Relaxed structures: TaCo2Al5

Films of TaCo2Al5 with (100) faces were cut to different thicknesses. Each has the bulk's composition, and bare surfaces. Indices refer to the conventional cell of the ordered crystal (I4/mmm). On the tetragonal axes of the simpler crystal in which Al and Ta aren't told apart, (100) is of the type {110}. The in-plane lattice was held at the bulk's, and all atoms relaxed.

The (100) surface of TaCo2Al5 (I4/mmm), 3.9 Å film, spin-polarized, relaxed in r2SCAN:
16
Lattice="14.238 0 0 0 3.8931 0 0 0 14.9438" pbc="T T F"
Al 2.15 0 6.418
Al 12.088 0 6.418
Co 3.696 1.947 6.441
Co 10.542 1.947 6.441
Al 0 1.947 6.459
Al 5.107 0 6.561
Al 9.131 0 6.561
Ta 7.119 1.947 6.746
Ta 0 0 8.198
Al 2.012 1.947 8.383
Al 12.226 1.947 8.383
Co 3.423 0 8.503
Al 7.119 0 8.485
Co 10.815 0 8.503
Al 4.969 1.947 8.526
Al 9.269 1.947 8.526

The (100) surface of TaCo2Al5 (I4/mmm), 3.9 Å film, spin-polarized, relaxed in PBEsol:
16
Lattice="14.2481 0 0 0 3.8875 0 0 0 14.9438" pbc="T T F"
Al 2.236 0 6.316
Al 12.012 0 6.316
Al 0 1.944 6.322
Co 3.785 1.944 6.547
Co 10.463 1.944 6.547
Al 5.141 0 6.594
Al 9.107 0 6.594
Ta 7.124 1.944 6.91
Ta 0 0 8.034
Al 1.983 1.944 8.35
Al 12.265 1.944 8.35
Co 3.339 0 8.396
Co 10.909 0 8.396
Al 7.124 0 8.622
Al 4.888 1.944 8.627
Al 9.36 1.944 8.627

The (100) surface of TaCo2Al5 (I4/mmm), 3.9 Å film, spin-polarized, relaxed in r2SCAN+rVV10:
16
Lattice="14.2102 0 0 0 3.8863 0 0 0 14.9438" pbc="T T F"
Al 2.142 0 6.419
Al 12.069 0 6.419
Co 3.685 1.943 6.446
Co 10.525 1.943 6.446
Al 5.097 0 6.548
Al 9.113 0 6.548
Al 0 1.943 6.462
Ta 7.105 1.943 6.735
Ta 0 0 8.209
Al 2.008 1.943 8.395
Al 12.202 1.943 8.395
Co 3.42 0 8.498
Al 7.105 0 8.482
Co 10.79 0 8.498
Al 4.964 1.943 8.524
Al 9.247 1.943 8.524

The (100) surface of TaCo2Al5 (I4/mmm), 5.8 Å film, spin-polarized, relaxed in r2SCAN:
24
Lattice="14.238 0 0 0 3.8931 0 0 0 16.8876" pbc="T T F"
Al 2.096 0 6.43
Al 12.142 0 6.43
Co 3.631 1.947 6.437
Co 10.607 1.947 6.437
Al 5.095 0 6.472
Al 9.143 0 6.472
Al 0 1.947 6.502
Ta 7.119 1.947 6.685
Ta 0 0 8.444
Co 3.395 0 8.444
Al 7.119 0 8.444
Co 10.843 0 8.444
Al 2.071 1.947 8.444
Al 4.924 1.947 8.444
Al 9.314 1.947 8.444
Al 12.167 1.947 8.444
Ta 7.119 1.947 10.203
Al 5.095 0 10.416
Al 9.143 0 10.416
Al 0 1.947 10.385
Al 2.096 0 10.458
Al 12.142 0 10.458
Co 3.631 1.947 10.45
Co 10.607 1.947 10.45

The (100) surface of TaCo2Al5 (I4/mmm), 5.8 Å film, spin-polarized, relaxed in PBEsol:
24
Lattice="14.2481 0 0 0 3.8875 0 0 0 16.8876" pbc="T T F"
Al 2.173 0 6.44
Al 5.102 0 6.386
Al 9.146 0 6.386
Al 12.075 0 6.44
Al 0 1.944 6.531
Co 3.698 1.944 6.52
Co 10.55 1.944 6.52
Ta 7.124 1.944 6.673
Ta 0 0 8.444
Co 3.459 0 8.444
Al 7.124 0 8.444
Co 10.79 0 8.444
Al 2.107 1.944 8.444
Al 4.995 1.944 8.444
Al 9.253 1.944 8.444
Al 12.141 1.944 8.444
Ta 7.124 1.944 10.214
Al 2.173 0 10.448
Al 12.075 0 10.448
Al 0 1.944 10.357
Co 3.698 1.944 10.367
Co 10.55 1.944 10.367
Al 5.102 0 10.501
Al 9.146 0 10.501

The (100) surface of TaCo2Al5 (I4/mmm), 5.8 Å film, spin-polarized, relaxed in r2SCAN+rVV10:
24
Lattice="14.2102 0 0 0 3.8863 0 0 0 16.8876" pbc="T T F"
Al 2.09 0 6.429
Al 12.12 0 6.429
Co 3.624 1.943 6.441
Co 10.586 1.943 6.441
Al 5.084 0 6.47
Al 9.126 0 6.47
Al 0 1.943 6.5
Ta 7.105 1.943 6.684
Ta 0 0 8.444
Co 3.387 0 8.444
Al 7.105 0 8.444
Co 10.823 0 8.444
Al 2.066 1.943 8.444
Al 4.916 1.943 8.444
Al 9.295 1.943 8.444
Al 12.145 1.943 8.444
Ta 7.105 1.943 10.204
Al 5.084 0 10.418
Al 9.126 0 10.418
Al 0 1.943 10.388
Co 3.624 1.943 10.446
Co 10.586 1.943 10.446
Al 2.09 0 10.459
Al 12.12 0 10.459

The (100) surface of TaCo2Al5 (I4/mmm), 7.8 Å film, relaxed in r2SCAN:
32
Lattice="14.238 0 0 0 3.8931 0 0 0 18.8314" pbc="T T F"
Al 2.15 0 6.439
Al 5.105 0 6.422
Al 9.133 0 6.422
Al 12.088 0 6.439
Al 0 1.947 6.471
Co 3.699 1.947 6.526
Co 10.539 1.947 6.526
Ta 7.119 1.947 6.657
Ta 0 0 8.41
Al 2.099 1.947 8.377
Al 5.023 1.947 8.446
Al 9.215 1.947 8.446
Al 12.139 1.947 8.377
Co 3.467 0 8.461
Al 7.119 0 8.478
Co 10.771 0 8.461
Al 2.096 0 10.386
Al 12.142 0 10.386
Al 0 1.947 10.354
Co 3.652 1.947 10.37
Ta 7.119 1.947 10.421
Co 10.586 1.947 10.37
Al 5.02 0 10.455
Al 9.218 0 10.455
Ta 0 0 12.174
Co 3.42 0 12.305
Co 10.818 0 12.305
Al 7.119 0 12.36
Al 2.014 1.947 12.409
Al 4.969 1.947 12.393
Al 9.269 1.947 12.393
Al 12.224 1.947 12.409

The (100) surface of TaCo2Al5 (I4/mmm), 7.8 Å film, relaxed in PBEsol:
32
Lattice="14.2481 0 0 0 3.8875 0 0 0 18.8314" pbc="T T F"
Al 2.181 0 6.422
Al 5.119 0 6.399
Al 9.129 0 6.399
Al 12.067 0 6.422
Al 0 1.944 6.451
Co 3.728 1.944 6.54
Co 10.52 1.944 6.54
Ta 7.124 1.944 6.679
Ta 0 0 8.399
Al 2.104 1.944 8.369
Al 12.144 1.944 8.369
Co 3.473 0 8.463
Al 7.124 0 8.496
Co 10.775 0 8.463
Al 5.03 1.944 8.461
Al 9.218 1.944 8.461
Al 0 1.944 10.335
Al 2.094 0 10.371
Al 12.154 0 10.371
Co 3.651 1.944 10.369
Ta 7.124 1.944 10.433
Co 10.597 1.944 10.369
Al 5.02 0 10.463
Al 9.228 0 10.463
Ta 0 0 12.152
Co 3.396 0 12.292
Co 10.852 0 12.292
Al 7.124 0 12.38
Al 2.005 1.944 12.432
Al 4.943 1.944 12.41
Al 9.305 1.944 12.41
Al 12.243 1.944 12.432

The (100) surface of TaCo2Al5 (I4/mmm), 7.8 Å film, relaxed in r2SCAN+rVV10:
32
Lattice="14.2102 0 0 0 3.8863 0 0 0 18.8314" pbc="T T F"
Al 2.144 0 6.438
Al 5.094 0 6.42
Al 9.116 0 6.42
Al 12.066 0 6.438
Al 0 1.943 6.471
Co 3.689 1.943 6.53
Co 10.521 1.943 6.53
Ta 7.105 1.943 6.656
Ta 0 0 8.416
Al 2.093 1.943 8.381
Al 5.013 1.943 8.446
Al 9.197 1.943 8.446
Al 12.117 1.943 8.381
Co 3.46 0 8.462
Al 7.105 0 8.476
Co 10.751 0 8.462
Al 2.092 0 10.385
Al 12.118 0 10.385
Al 0 1.943 10.355
Co 3.645 1.943 10.37
Ta 7.105 1.943 10.416
Co 10.565 1.943 10.37
Al 5.012 0 10.451
Al 9.198 0 10.451
Ta 0 0 12.175
Co 3.416 0 12.302
Co 10.794 0 12.302
Al 7.105 0 12.36
Al 2.011 1.943 12.411
Al 4.961 1.943 12.393
Al 9.249 1.943 12.393
Al 12.199 1.943 12.411

The (100) surface of TaCo2Al5 (I4/mmm), 9.7 Å film, spin-polarized, relaxed in r2SCAN:
40
Lattice="14.238 0 0 0 3.8931 0 0 0 20.7751" pbc="T T F"
Al 2.082 0 6.43
Al 5.106 0 6.449
Al 9.132 0 6.449
Al 12.156 0 6.43
Co 3.621 1.947 6.44
Co 10.617 1.947 6.44
Al 0 1.947 6.504
Ta 7.119 1.947 6.638
Co 3.434 0 8.432
Al 7.119 0 8.449
Co 10.804 0 8.432
Al 2.087 1.947 8.422
Al 4.988 1.947 8.41
Al 9.25 1.947 8.41
Al 12.151 1.947 8.422
Ta 0 0 8.459
Al 2.111 0 10.388
Al 5 0 10.388
Al 9.238 0 10.388
Al 12.126 0 10.388
Al 0 1.947 10.388
Co 3.662 1.947 10.388
Ta 7.119 1.947 10.388
Co 10.576 1.947 10.388
Ta 0 0 12.316
Co 3.434 0 12.343
Al 7.119 0 12.326
Co 10.804 0 12.343
Al 2.087 1.947 12.353
Al 4.988 1.947 12.365
Al 9.25 1.947 12.365
Al 12.151 1.947 12.353
Ta 7.119 1.947 14.137
Al 2.082 0 14.345
Al 5.106 0 14.326
Al 9.132 0 14.326
Al 12.156 0 14.345
Al 0 1.947 14.271
Co 3.621 1.947 14.335
Co 10.617 1.947 14.335

The (100) surface of TaCo2Al5 (I4/mmm), 9.7 Å film, spin-polarized, relaxed in PBEsol:
40
Lattice="14.2481 0 0 0 3.8875 0 0 0 20.7751" pbc="T T F"
Al 2.157 0 6.43
Al 5.098 0 6.398
Al 9.15 0 6.398
Al 12.091 0 6.43
Al 0 1.944 6.507
Co 3.683 1.944 6.522
Co 10.565 1.944 6.522
Ta 7.124 1.944 6.669
Ta 0 0 8.445
Al 2.094 1.944 8.4
Al 5.005 1.944 8.433
Al 9.243 1.944 8.433
Al 12.154 1.944 8.4
Co 3.458 0 8.458
Al 7.124 0 8.457
Co 10.79 0 8.458
Al 2.099 0 10.388
Al 5.011 0 10.388
Al 9.237 0 10.388
Al 12.149 0 10.388
Al 0 1.944 10.388
Co 3.657 1.944 10.388
Ta 7.124 1.944 10.388
Co 10.592 1.944 10.388
Ta 0 0 12.33
Co 3.458 0 12.317
Al 7.124 0 12.318
Co 10.79 0 12.317
Al 5.005 1.944 12.342
Al 9.243 1.944 12.342
Al 2.094 1.944 12.375
Al 12.154 1.944 12.375
Ta 7.124 1.944 14.106
Al 2.157 0 14.345
Al 12.091 0 14.345
Al 0 1.944 14.268
Co 3.683 1.944 14.253
Co 10.565 1.944 14.253
Al 5.098 0 14.377
Al 9.15 0 14.377

The (100) surface of TaCo2Al5 (I4/mmm), 9.7 Å film, spin-polarized, relaxed in r2SCAN+rVV10:
40
Lattice="14.2102 0 0 0 3.8863 0 0 0 20.7751" pbc="T T F"
Al 2.078 0 6.432
Al 5.096 0 6.449
Al 9.114 0 6.449
Al 12.132 0 6.432
Co 3.614 1.943 6.447
Co 10.596 1.943 6.447
Al 0 1.943 6.505
Ta 7.105 1.943 6.641
Co 3.428 0 8.435
Co 10.782 0 8.435
Al 2.081 1.943 8.425
Al 4.98 1.943 8.413
Al 9.23 1.943 8.413
Al 12.129 1.943 8.425
Ta 0 0 8.461
Al 7.105 0 8.451
Al 2.106 0 10.388
Al 4.992 0 10.388
Al 9.219 0 10.388
Al 12.105 0 10.388
Al 0 1.943 10.388
Co 3.654 1.943 10.388
Ta 7.105 1.943 10.388
Co 10.556 1.943 10.388
Ta 0 0 12.314
Co 3.428 0 12.34
Al 7.105 0 12.324
Co 10.782 0 12.34
Al 2.081 1.943 12.35
Al 4.98 1.943 12.362
Al 9.23 1.943 12.362
Al 12.129 1.943 12.35
Ta 7.105 1.943 14.134
Al 2.078 0 14.344
Al 5.096 0 14.326
Al 9.114 0 14.326
Al 12.132 0 14.344
Al 0 1.943 14.271
Co 3.614 1.943 14.328
Co 10.596 1.943 14.328
